Relaxed structures: SrTaH7

Hydrostatic pressure was applied to SrTaH7. The atoms and the lattice relaxed at each pressure.

SrTaH7 (P21/m), unstable to distortion according to a learned potential, relaxed in HSE06 (VASP):
{"group": "P2_1/m", "cell": {"a": 3.767, "b": 6.899, "c": 6.894, "beta": 95.68}, "sites": [["H", "2e", 0.0583, 0.25, 0.1217], ["H", "2e", 0.4479, 0.25, 0.4612], ["H", "2e", 0.4738, 0.75, 0.0563], ["H", "4f", 0.1257, 0.6069, 0.6232], ["H", "4f", 0.4231, 0.0116, 0.2518], ["Sr", "2e", 0.0105, 0.25, 0.6942], ["Ta", "2e", 0.4085, 0.75, 0.7837]]}

SrTaH7 (P21/m), unstable to distortion according to a learned potential, relaxed in PBEsol (GPAW):
{"group": "P2_1/m", "cell": {"a": 3.721, "b": 6.702, "c": 6.797, "beta": 95.33}, "sites": [["H", "2e", 0.0704, 0.25, 0.1099], ["H", "2e", 0.4602, 0.75, 0.068], ["H", "2e", 0.4604, 0.25, 0.46], ["H", "4f", 0.1124, 0.6046, 0.6264], ["H", "4f", 0.4304, 0.0092, 0.2631], ["Sr", "2e", 0.0176, 0.25, 0.6928], ["Ta", "2e", 0.4005, 0.75, 0.7915]]}

SrTaH7 (P21/m), at 3 GPa, relaxed in HSE06 (VASP):
{"group": "P2_1/m", "cell": {"a": 3.705, "b": 6.743, "c": 6.769, "beta": 95.36}, "sites": [["H", "2e", 0.0645, 0.25, 0.1138], ["H", "2e", 0.4524, 0.25, 0.4623], ["H", "2e", 0.4665, 0.75, 0.0616], ["H", "4f", 0.1179, 0.6049, 0.6239], ["H", "4f", 0.4262, 0.0085, 0.2535], ["Sr", "2e", 0.014, 0.25, 0.6957], ["Ta", "2e", 0.4039, 0.75, 0.7867]]}

SrTaH7 (P21/m), at 3 GPa, relaxed in PBEsol (GPAW):
{"group": "P2_1/m", "cell": {"a": 3.671, "b": 6.549, "c": 6.689, "beta": 95.06}, "sites": [["H", "2e", 0.0699, 0.25, 0.103], ["H", "2e", 0.4585, 0.75, 0.0721], ["H", "2e", 0.464, 0.25, 0.462], ["H", "4f", 0.1052, 0.6039, 0.6277], ["H", "4f", 0.4339, 0.006, 0.2683], ["Sr", "2e", 0.0192, 0.25, 0.6943], ["Ta", "2e", 0.4001, 0.75, 0.7936]]}

SrTaH7 (P21/m), at 3 GPa, relaxed in r2SCAN (VASP):
{"group": "P2_1/m", "cell": {"a": 3.721, "b": 6.734, "c": 6.755, "beta": 95.35}, "sites": [["H", "2e", 0.0601, 0.25, 0.1106], ["H", "2e", 0.4501, 0.25, 0.461], ["H", "2e", 0.4692, 0.75, 0.0638], ["H", "4f", 0.1208, 0.6042, 0.6259], ["H", "4f", 0.4238, 0.0082, 0.251], ["Sr", "2e", 0.0125, 0.25, 0.6952], ["Ta", "2e", 0.4065, 0.75, 0.7889]]}

SrTaH7 (P21/m), at 6 GPa, relaxed in HSE06 (VASP):
{"group": "P2_1/m", "cell": {"a": 3.656, "b": 6.616, "c": 6.674, "beta": 95.16}, "sites": [["H", "2e", 0.0671, 0.25, 0.108], ["H", "2e", 0.4555, 0.25, 0.4633], ["H", "2e", 0.463, 0.75, 0.0654], ["H", "4f", 0.1123, 0.6036, 0.6244], ["H", "4f", 0.4278, 0.0061, 0.2561], ["Sr", "2e", 0.0162, 0.25, 0.6965], ["Ta", "2e", 0.4018, 0.75, 0.7887]]}

SrTaH7 (P21/m), at 6 GPa, relaxed in PBEsol (GPAW):
{"group": "P2_1/m", "cell": {"a": 3.631, "b": 6.416, "c": 6.601, "beta": 94.78}, "sites": [["H", "2e", 0.0674, 0.25, 0.0974], ["H", "2e", 0.4588, 0.75, 0.0753], ["H", "2e", 0.4676, 0.25, 0.4642], ["H", "4f", 0.0976, 0.6041, 0.6296], ["H", "4f", 0.4382, 0.0035, 0.275], ["Sr", "2e", 0.0199, 0.25, 0.6953], ["Ta", "2e", 0.4011, 0.75, 0.7951]]}

SrTaH7 (P21/m), at 6 GPa, relaxed in r2SCAN (VASP):
{"group": "P2_1/m", "cell": {"a": 3.672, "b": 6.611, "c": 6.664, "beta": 95.18}, "sites": [["H", "2e", 0.063, 0.25, 0.1051], ["H", "2e", 0.4534, 0.25, 0.462], ["H", "2e", 0.4655, 0.75, 0.0676], ["H", "4f", 0.1151, 0.603, 0.6265], ["H", "4f", 0.4257, 0.0058, 0.2531], ["Sr", "2e", 0.0148, 0.25, 0.6957], ["Ta", "2e", 0.4043, 0.75, 0.791]]}

SrTaH7 (P21/m), at 9 GPa, relaxed in HSE06 (VASP):
{"group": "P2_1/m", "cell": {"a": 3.617, "b": 6.505, "c": 6.595, "beta": 95.01}, "sites": [["H", "2e", 0.0682, 0.25, 0.1033], ["H", "2e", 0.4581, 0.25, 0.4644], ["H", "2e", 0.4612, 0.75, 0.0685], ["H", "4f", 0.1077, 0.6028, 0.6249], ["H", "4f", 0.4293, 0.0041, 0.2593], ["Sr", "2e", 0.0177, 0.25, 0.6969], ["Ta", "2e", 0.4008, 0.75, 0.7903]]}

SrTaH7 (P21/m), at 9 GPa, relaxed in PBEsol (GPAW):
{"group": "P2_1/m", "cell": {"a": 3.596, "b": 6.297, "c": 6.526, "beta": 94.45}, "sites": [["H", "2e", 0.0631, 0.25, 0.0921], ["H", "2e", 0.4608, 0.75, 0.078], ["H", "2e", 0.4714, 0.25, 0.4665], ["H", "4f", 0.089, 0.6053, 0.6326], ["H", "4f", 0.4437, 0.0013, 0.2831], ["Sr", "2e", 0.0197, 0.25, 0.6959], ["Ta", "2e", 0.4034, 0.75, 0.7965]]}

SrTaH7 (P21/m), at 9 GPa, relaxed in r2SCAN (VASP):
{"group": "P2_1/m", "cell": {"a": 3.632, "b": 6.504, "c": 6.588, "beta": 95.04}, "sites": [["H", "2e", 0.0646, 0.25, 0.1005], ["H", "2e", 0.4561, 0.25, 0.4629], ["H", "2e", 0.4633, 0.75, 0.0706], ["H", "4f", 0.1101, 0.6023, 0.6271], ["H", "4f", 0.4276, 0.0037, 0.256], ["Sr", "2e", 0.0164, 0.25, 0.6959], ["Ta", "2e", 0.403, 0.75, 0.7926]]}

SrTaH7 (P21/m), at 12 GPa, relaxed in HSE06 (VASP) (doubtful: two programs disagree under PBEsol):
{"group": "P2_1/m", "cell": {"a": 3.586, "b": 6.404, "c": 6.526, "beta": 94.87}, "sites": [["H", "2e", 0.0682, 0.25, 0.0995], ["H", "2e", 0.4603, 0.75, 0.0711], ["H", "2e", 0.4604, 0.25, 0.4656], ["H", "4f", 0.1032, 0.6024, 0.6256], ["H", "4f", 0.4311, 0.0024, 0.2634], ["Sr", "2e", 0.0186, 0.25, 0.6973], ["Ta", "2e", 0.4006, 0.75, 0.7916]]}

SrTaH7 (P21/m), at 12 GPa, relaxed in PBEsol (GPAW) (doubtful: two programs disagree under PBEsol):
{"group": "P2_1/m", "cell": {"a": 3.559, "b": 6.194, "c": 6.461, "beta": 93.94}, "sites": [["H", "2e", 0.0562, 0.25, 0.0849], ["H", "2e", 0.4648, 0.75, 0.0812], ["H", "2e", 0.4771, 0.25, 0.4687], ["H", "4f", 0.0768, 0.6079, 0.6387], ["H", "4f", 0.4512, 0.5003, 0.2923], ["Sr", "2e", 0.0186, 0.25, 0.6954], ["Ta", "2e", 0.4072, 0.75, 0.7983]]}

SrTaH7 (P21/m), at 12 GPa, relaxed in r2SCAN (VASP) (doubtful: two programs disagree under PBEsol):
{"group": "P2_1/m", "cell": {"a": 3.598, "b": 6.408, "c": 6.524, "beta": 94.88}, "sites": [["H", "2e", 0.0654, 0.25, 0.0971], ["H", "2e", 0.4592, 0.25, 0.4642], ["H", "2e", 0.4616, 0.75, 0.0729], ["H", "4f", 0.105, 0.602, 0.6276], ["H", "4f", 0.43, 0.002, 0.2599], ["Sr", "2e", 0.0179, 0.25, 0.6963], ["Ta", "2e", 0.4021, 0.75, 0.7937]]}
